Relaxed structures: IrTe2

Sheets with different numbers of (0001) layers were taken from layered IrTe2, stacked as in the bulk. Each sheet stands free in vacuum, and its atoms and in-plane lattice relaxed.

A sheet of IrTe2 (P-3m1), 1 layer, unstable to distortion according to a learned potential, relaxed in PBE+D3(BJ) (VASP):
3
Lattice="3.8282 0 0 -1.9141 3.3153 0 0 0 15.7274" pbc="T T F"
Te 0 2.21 6.38
Ir 0 0 7.864
Te 1.914 1.105 9.348

A sheet of IrTe2 (P-3m1), 2 layers, relaxed in PBE+D3(BJ) (VASP):
6
Lattice="3.9055 0 0 -1.9527 3.3822 0 0 0 21.2372" pbc="T T F"
Te 0 2.255 6.533
Ir 0 0 7.948
Te 1.953 1.127 9.356
Te 0 2.255 11.881
Ir 0 0 13.289
Te 1.953 1.127 14.704

A sheet of IrTe2 (P-3m1), 3 layers, relaxed in PBE+D3(BJ) (VASP):
9
Lattice="3.9104 0 0 -1.9552 3.3865 0 0 0 26.747" pbc="T T F"
Te 0 2.258 6.608
Ir 0 0 8.038
Te 1.955 1.129 9.428
Te 0 2.258 11.98
Ir 0 0 13.374
Te 1.955 1.129 14.767
Te 0 2.258 17.319
Ir 0 0 18.709
Te 1.955 1.129 20.139
